Relaxed structures: RbSrCO3F

The outermost plane of O on both faces of a (11-20) film of RbSrCO3F was replaced by S or Se. The film has 21 atoms in its cell. They relaxed, at the in-plane lattice that an earlier step gave it.

A (11-20) film of RbSrCO3F, about 8 Å thick, relaxed in PBEsol:
21
Lattice="4.7606 0 0 0 9.1296 0 0 0 20.5101" pbc="T T F"
O 2.38 2.184 6.56
C 2.38 1.487 7.618
F 0 4.861 7.643
Rb 0 7.801 7.646
O 2.38 0.198 7.656
Sr 2.38 4.354 7.751
O 2.38 2.121 8.793
O 2.38 6.687 9.131
Sr 2.38 0 10.255
Rb 0 2.915 10.255
O 2.38 4.749 10.255
C 2.38 6.053 10.255
F 0 9.063 10.255
O 2.38 6.687 11.379
O 2.38 2.121 11.717
Sr 2.38 4.354 12.759
O 2.38 0.198 12.854
C 2.38 1.487 12.892
F 0 4.861 12.867
Rb 0 7.801 12.864
O 2.38 2.184 13.95

A (11-20) film of RbSrCO3F, about 8 Å thick, with S for the outermost O, relaxed in PBEsol:
21
Lattice="4.7606 0 0 0 9.1296 0 0 0 20.3901" pbc="T T F"
S 2.38 2.108 5.949
C 2.38 1.392 7.517
Rb 0 7.824 7.481
O 2.38 0.119 7.67
Sr 2.38 4.444 7.676
F 0 4.952 7.66
O 2.38 2.138 8.6
O 2.38 6.691 9.074
F 0 0.011 10.195
Rb 0 2.935 10.195
O 2.38 4.748 10.195
C 2.38 6.051 10.195
Sr 2.38 9.087 10.195
O 2.38 6.691 11.316
O 2.38 2.138 11.791
O 2.38 0.119 12.72
Sr 2.38 4.444 12.714
F 0 4.952 12.73
C 2.38 1.392 12.874
Rb 0 7.824 12.909
S 2.38 2.108 14.441

A (11-20) film of RbSrCO3F, about 8 Å thick, with Se for the outermost O, relaxed in PBEsol:
21
Lattice="4.7606 0 0 0 9.1296 0 0 0 20.3901" pbc="T T F"
Se 2.38 2.103 5.781
Rb 0 7.836 7.429
C 2.38 1.372 7.516
O 2.38 0.105 7.681
Sr 2.38 4.46 7.666
F 0 4.968 7.675
O 2.38 2.141 8.573
O 2.38 6.686 9.074
F 0 0.032 10.195
Rb 0 2.943 10.195
O 2.38 4.742 10.195
C 2.38 6.045 10.195
Sr 2.38 9.063 10.195
O 2.38 6.686 11.316
O 2.38 2.141 11.817
O 2.38 0.105 12.709
Sr 2.38 4.46 12.724
F 0 4.968 12.715
C 2.38 1.372 12.875
Rb 0 7.836 12.961
Se 2.38 2.103 14.61
